ZrRuNiZn (Pmmm)

This crystal was derived from ScRuNiZn (Pmmm) by replacing Sc by Zr.

Structure relaxed by r2SCAN in our DFT code. Relaxed separately: PBEsol (our DFT code).

Computing times, on virtual CPUs of a shared AMD EPYC server
Method | k-points | One run
r2SCAN (our DFT code) | 12×10×10 | 43 s on 1 CPU
PBEsol (our DFT code) | 12×10×10 | 33 s on 1 CPU
rSCAN (VASP) | 12×10×10 | not given
HSE06 (our DFT code) | 10×8×8 | 47 s on 4 CPUs
HISS (our DFT code) | 10×8×8 | 40 s on 4 CPUs
PBEsol+DMFT (w2dynamics) | 14×12×12 | not given
One run is the wall time to compute the 4-atom cell from scratch, at fixed geometry with those k-points, plus any analysis of its bands, orbitals and charges, which differs between methods. DMFT's k-points and times are for primitive cells, which can have fewer atoms, and one run covers its bands and all the iterations of its loop.

The properties listed below are for a state with no moment on Ni. The plasma energy is the unscreened one, from the bands' slopes on the Fermi surface, which was sampled on a fine grid of its own, and not on the k-mesh. It is not the plasmon's energy, which is shifted by transitions between bands. Among metals that have been measured, Drude fits to optical data mostly come within 10% of such values for simple and noble metals. They are up to about 40% lower for transition metals and their compounds, and lower still for strongly correlated ones. The mean over directions is a root mean square. The resistivity is only the part that phonons cause in a perfect, ordered crystal, by the Boltzmann equation with harmonic phonons and no thermal expansion. In tests, half of 74 compounds measured 1.1 to 2 times r2SCAN's value, or 1.2 to 2.1 times PBEsol's, in part from their defects. A quarter measured more, carbides often several times as much, and a few about a third less than was computed. The mean over directions is the inverse of the mean conductivity, and is near a polycrystal's value.

The crystal is orthorhombic (Pmmm). Its primitive cell in POSCAR format:
ZrRuNiZn
1.0
3.4272 0 0
0 4.0553 0
0 0 4.1673
Zr Ni Zn Ru
1 1 1 1
Direct
0 0 0
0.5 0 0.5
0 0.5 0.5
0.5 0.5 0

Formation energy (eV/atom): r2SCAN gives −0.423, PBEsol gives −0.407
Volume per atom (Å³): r2SCAN gives 14.48, PBEsol gives 14.21
Resistivity from phonons at 300 K (mean over directions), in μΩ cm: r2SCAN gives 15.1, PBEsol gives 14.7
Drude plasma energy (mean over directions), in eV: r2SCAN gives 2.94, PBEsol gives 2.92

It has no band gap in r2SCAN. It has none in HSE06 or HISS either. Dynamical mean-field theory (PBEsol+DMFT in w2dynamics; U = 8.5 eV and J = 0.93 eV on Ni d; U = 4.7 eV and J = 0.62 eV on Ru d) describes the paramagnet at 600 K. Such results depend on U and J. The paramagnet is a Fermi liquid. It has a mass enhancement of 1.1 and no large unscreened d moment.

At 0 K, r2SCAN finds no imaginary vibration in a supercell of 144 atoms.